Computed properties of SnSi3Se8 (C2)

SnSi3Se8 was derived from SnGe3Se8 (C2; itself made from GeSe2 by substitution) by replacing Ge by Si.

Structure relaxed by HSE06 in our DFT code. Also run on that structure: GLLB-SC (GPAW). Relaxed separately: r2SCAN (our DFT code) and the machine-learned potential MACE-MPA-0.

Computing times, on virtual CPUs of a shared AMD EPYC server
Method | k-points | One run
HSE06 (our DFT code) | 3×3×2 | 72 s on 2 CPUs
r2SCAN (our DFT code) | 4×4×3 | 97 s on 1 CPU
GLLB-SC (GPAW) | 4×4×3 | not given
RS-DDH (VASP) | 2×2×2 | not given
MACE-MPA-0 | n/a | under 1 s on 1 CPU
One run is the wall time to compute the 12-atom cell from scratch, at fixed geometry with those k-points, plus any analysis of its bands, orbitals and charges, which differs between methods. One run of RS-DDH (VASP) leaves out the run for its permittivity. Semilocal runs correct the energies, forces and stresses of HSE06 (our DFT code) for a coarse k-mesh, and a single run's time leaves them out.

The HSE06 k-mesh is coarse, which can put its gap about 0.05 eV off.

data_SnSi3Se8
_symmetry_space_group_name_H-M 'C2'
_symmetry_Int_Tables_number 5
_cell_length_a 8.504
_cell_length_b 9.379
_cell_length_c 8.532
_cell_angle_alpha 90
_cell_angle_beta 90.09
_cell_angle_gamma 90
loop_
_atom_site_label
_atom_site_fract_x
_atom_site_fract_y
_atom_site_fract_z
Si1 0 0.0065 0
Si2 0.259 0.2501 0.2398
Se1 0.0232 0.131 0.2302
Se2 0.2585 0.3582 0.478
Se3 0.267 0.3846 0.0158
Se4 0.4875 0.1258 0.239
Sn1 0 0.4941 0.5

Si has 4 Se at 2.27 to 2.30 Å; Sn has 4 Se at 2.55 Å.

Property | Method and value
Band gap (eV) | HSE06 gives 2.68, r2SCAN gives 2.05, GLLB-SC gives 3.09
Formation energy (eV/atom) | HSE06 gives −0.471, r2SCAN gives −0.481, MACE-MPA-0 gives −0.402
Volume per atom (Å³) | HSE06 gives 28.35, r2SCAN gives 28.05, MACE-MPA-0 gives 28.94
Bulk modulus (GPa) | HSE06 gives 19, r2SCAN gives 21, MACE-MPA-0 gives 19
Harmonic-mean hole mass (m_e) | GLLB-SC gives 0.73
Shear modulus (GPa) | HSE06 gives 13, r2SCAN gives 14, MACE-MPA-0 gives 12

In HSE06 the gap is direct. PBEsol in our DFT code disagrees on the harmonic-mean hole mass, giving 0.51 m_e.

At 0 K, PBEsol in our DFT code finds no imaginary vibration at the zone centre.